Relaxed structures: GaBPSb

In GaBPSb, one P atom in 9 was replaced by Si or Sn. All runs used one cell of 36 atoms, in which the atoms and the lattice relaxed.

GaBPSb (P3m1), relaxed in r2SCAN-L (VASP):
{"group": "P3m1", "cell": {"a": 3.759, "c": 6.291}, "sites": [["B", "1c", "2/3", "1/3", 0.0258], ["Ga", "1a", 0, 0, 0.4803], ["P", "1c", "2/3", "1/3", 0.3418], ["Sb", "1a", 0, 0, 0.9002]]}

GaBPSb (P3m1), relaxed in r2SCAN+SOC (our DFT code):
{"group": "P3m1", "cell": {"a": 3.756, "c": 6.287}, "sites": [["B", "1a", 0, 0, 0.0255], ["Ga", "1b", "1/3", "2/3", 0.4801], ["P", "1a", 0, 0, 0.3422], ["Sb", "1b", "1/3", "2/3", 0.9001]]}

GaBPSb (P3m1), relaxed in HSE06 (our DFT code):
{"group": "P3m1", "cell": {"a": 3.751, "c": 6.287}, "sites": [["B", "1c", "2/3", "1/3", 0.025], ["Ga", "1a", 0, 0, 0.4806], ["P", "1c", "2/3", "1/3", 0.3413], ["Sb", "1a", 0, 0, 0.9011]]}

Si substituting for P in GaBPSb (P3m1), 1 in 9, relaxed in r2SCAN (our DFT code):
{"group": "R3m", "cell": {"a": 11.262, "c": 18.939}, "sites": [["B", "3a", 0, 0, 0.2313], ["B", "3a", 0, 0, 0.5651], ["B", "3a", 0, 0, 0.8938], ["B", "18c", 0.0002, 0.3335, 0.8985], ["Ga", "9b", 0.1093, 0.5547, 0.382], ["Ga", "9b", 0.1102, 0.2204, 0.0493], ["Ga", "9b", 0.1107, 0.5554, 0.049], ["P", "3a", 0, 0, 0.3361], ["P", "3a", 0, 0, 0.6699], ["P", "18c", 0.0009, 0.3339, 0.0029], ["Sb", "9b", 0.1103, 0.5551, 0.8556], ["Sb", "9b", 0.1105, 0.5553, 0.5214], ["Sb", "9b", 0.1109, 0.5554, 0.1892], ["Si", "3a", 0, 0, 0.9999]]}

Si substituting for P in GaBPSb (P3m1), 1 in 9, relaxed in PBEsol (our DFT code):
{"group": "R3m", "cell": {"a": 11.21, "c": 18.859}, "sites": [["B", "3a", 0, 0, 0.2311], ["B", "3a", 0, 0, 0.5649], ["B", "3a", 0, 0, 0.8929], ["B", "18c", 0.0002, 0.3334, 0.8983], ["Ga", "9b", 0.1092, 0.5546, 0.3821], ["Ga", "9b", 0.1102, 0.2203, 0.0497], ["Ga", "9b", 0.1107, 0.5553, 0.0493], ["P", "3a", 0, 0, 0.336], ["P", "3a", 0, 0, 0.6698], ["P", "18c", 0.001, 0.3339, 0.0026], ["Sb", "9b", 0.1103, 0.5552, 0.5215], ["Sb", "9b", 0.1104, 0.5552, 0.8559], ["Sb", "9b", 0.1109, 0.5555, 0.1895], ["Si", "3a", 0, 0, 0.9992]]}

Si substituting for P in GaBPSb (P3m1), 1 in 9, relaxed in r2SCAN-L (VASP):
{"group": "R3m", "cell": {"a": 11.267, "c": 18.943}, "sites": [["B", "3a", 0, 0, 0.2313], ["B", "3a", 0, 0, 0.5652], ["B", "3a", 0, 0, 0.894], ["B", "18c", 0, 0.3331, 0.232], ["Ga", "9b", 0.1094, 0.5547, 0.382], ["Ga", "9b", 0.1102, 0.2204, 0.0492], ["Ga", "9b", 0.1108, 0.5554, 0.0491], ["P", "3a", 0, 0, 0.336], ["P", "3a", 0, 0, 0.6698], ["P", "18c", 0.0009, 0.3341, 0.0027], ["Sb", "9b", 0.1103, 0.5551, 0.8555], ["Sb", "9b", 0.1105, 0.5552, 0.5214], ["Sb", "9b", 0.1109, 0.5555, 0.1892], ["Si", "3a", 0, 0, 0.9998]]}

Si substituting for P in GaBPSb (P3m1), 1 in 9, relaxed in r2SCAN+SOC (our DFT code):
{"group": "R3m", "cell": {"a": 11.266, "c": 18.926}, "sites": [["B", "3a", 0, 0, 0.2317], ["B", "3a", 0, 0, 0.5606], ["B", "3a", 0, 0, 0.8979], ["B", "18c", 0, 0.3335, 0.2318], ["Ga", "9b", 0.1094, 0.5547, 0.0487], ["Ga", "9b", 0.1103, 0.2206, 0.7161], ["Ga", "9b", 0.1108, 0.5554, 0.7157], ["P", "3a", 0, 0, 0.0028], ["P", "3a", 0, 0, 0.3366], ["P", "18c", 0.0009, 0.3338, 0.6696], ["Sb", "9b", 0.1102, 0.5551, 0.5221], ["Sb", "9b", 0.1105, 0.5552, 0.1881], ["Sb", "9b", 0.111, 0.5555, 0.8558], ["Si", "3a", 0, 0, 0.6668]]}

Si substituting for P in GaBPSb (P3m1), 1 in 9, relaxed in HSE06 (our DFT code):
{"group": "R3m", "cell": {"a": 11.249, "c": 18.928}, "sites": [["B", "3a", 0, 0, 0.2311], ["B", "3a", 0, 0, 0.5649], ["B", "3a", 0, 0, 0.8933], ["B", "18c", 0, 0.3335, 0.565], ["Ga", "9b", 0.1093, 0.5547, 0.3822], ["Ga", "9b", 0.1103, 0.2206, 0.0497], ["Ga", "9b", 0.1107, 0.5554, 0.0493], ["P", "3a", 0, 0, 0.3359], ["P", "3a", 0, 0, 0.6696], ["P", "18c", 0.0009, 0.3338, 0.0025], ["Sb", "9b", 0.1103, 0.5551, 0.8559], ["Sb", "9b", 0.1104, 0.5552, 0.5217], ["Sb", "9b", 0.1109, 0.5555, 0.1895], ["Si", "3a", 0, 0, 0.9994]]}

Sn substituting for P in GaBPSb (P3m1), 1 in 9, relaxed in r2SCAN (our DFT code):
{"group": "R3m", "cell": {"a": 11.321, "c": 19.04}, "sites": [["B", "3a", 0, 0, 0.2319], ["B", "3a", 0, 0, 0.5517], ["B", "3a", 0, 0, 0.8971], ["B", "18c", 0, 0.3329, 0.5653], ["Ga", "9b", 0.0961, 0.5481, 0.3863], ["Ga", "9b", 0.1084, 0.5542, 0.0482], ["Ga", "9b", 0.1105, 0.5553, 0.7154], ["P", "3a", 0, 0, 0.0024], ["P", "3a", 0, 0, 0.3369], ["P", "18c", 0.0004, 0.3351, 0.6692], ["Sb", "9b", 0.1085, 0.5542, 0.5237], ["Sb", "9b", 0.1089, 0.5544, 0.1866], ["Sb", "9b", 0.111, 0.5555, 0.856], ["Sn", "3a", 0, 0, 0.6687]]}

Sn substituting for P in GaBPSb (P3m1), 1 in 9, relaxed in PBEsol (our DFT code):
{"group": "R3m", "cell": {"a": 11.266, "c": 18.959}, "sites": [["B", "3a", 0, 0, 0.2304], ["B", "3a", 0, 0, 0.5651], ["B", "3a", 0, 0, 0.8843], ["B", "18c", 0, 0.3327, 0.8984], ["Ga", "9b", 0.096, 0.548, 0.72], ["Ga", "9b", 0.1083, 0.5541, 0.3816], ["Ga", "9b", 0.1104, 0.5552, 0.049], ["P", "3a", 0, 0, 0.3356], ["P", "3a", 0, 0, 0.6701], ["P", "18c", 0.0004, 0.335, 0.0023], ["Sb", "9b", 0.1086, 0.5543, 0.8574], ["Sb", "9b", 0.1087, 0.5544, 0.52], ["Sb", "9b", 0.111, 0.5555, 0.1896], ["Sn", "3a", 0, 0, 0.0014]]}

Sn substituting for P in GaBPSb (P3m1), 1 in 9, relaxed in r2SCAN-L (VASP):
{"group": "R3m", "cell": {"a": 11.328, "c": 19.047}, "sites": [["B", "3a", 0, 0, 0.2322], ["B", "3a", 0, 0, 0.5513], ["B", "3a", 0, 0, 0.8973], ["B", "18c", 0.0002, 0.3329, 0.5654], ["Ga", "9b", 0.0964, 0.5482, 0.3863], ["Ga", "9b", 0.1077, 0.5539, 0.0479], ["Ga", "9b", 0.1107, 0.5553, 0.7158], ["P", "3a", 0, 0, 0.0024], ["P", "3a", 0, 0, 0.337], ["P", "18c", 0.0007, 0.3354, 0.6691], ["Sb", "9b", 0.1085, 0.5542, 0.5238], ["Sb", "9b", 0.1086, 0.5543, 0.1864], ["Sb", "9b", 0.111, 0.5555, 0.8562], ["Sn", "3a", 0, 0, 0.6681]]}

Sn substituting for P in GaBPSb (P3m1), 1 in 9, relaxed in r2SCAN+SOC (our DFT code):
{"group": "R3m", "cell": {"a": 11.324, "c": 19.029}, "sites": [["B", "3a", 0, 0, 0.2304], ["B", "3a", 0, 0, 0.5652], ["B", "3a", 0, 0, 0.8853], ["B", "18c", 0, 0.3328, 0.8986], ["Ga", "9b", 0.0961, 0.548, 0.7196], ["Ga", "9b", 0.1085, 0.5542, 0.3815], ["Ga", "9b", 0.1106, 0.5553, 0.0488], ["P", "3a", 0, 0, 0.3357], ["P", "3a", 0, 0, 0.6703], ["P", "18c", 0.0004, 0.335, 0.0025], ["Sb", "9b", 0.1083, 0.5541, 0.8569], ["Sb", "9b", 0.1089, 0.5545, 0.52], ["Sb", "9b", 0.111, 0.5555, 0.1893], ["Sn", "3a", 0, 0, 0.0024]]}

Sn substituting for P in GaBPSb (P3m1), 1 in 9, relaxed in HSE06 (our DFT code):
{"group": "R3m", "cell": {"a": 11.304, "c": 19.034}, "sites": [["B", "3a", 0, 0, 0.2317], ["B", "3a", 0, 0, 0.5516], ["B", "3a", 0, 0, 0.897], ["B", "18c", 0, 0.3326, 0.565], ["Ga", "9b", 0.0958, 0.5479, 0.3867], ["Ga", "9b", 0.1084, 0.5542, 0.0483], ["Ga", "9b", 0.1106, 0.5553, 0.7157], ["P", "3a", 0, 0, 0.0021], ["P", "3a", 0, 0, 0.3366], ["P", "18c", 0.0004, 0.3349, 0.6688], ["Sb", "9b", 0.1084, 0.5542, 0.524], ["Sb", "9b", 0.1088, 0.5544, 0.1869], ["Sb", "9b", 0.1111, 0.5555, 0.8564], ["Sn", "3a", 0, 0, 0.6682]]}
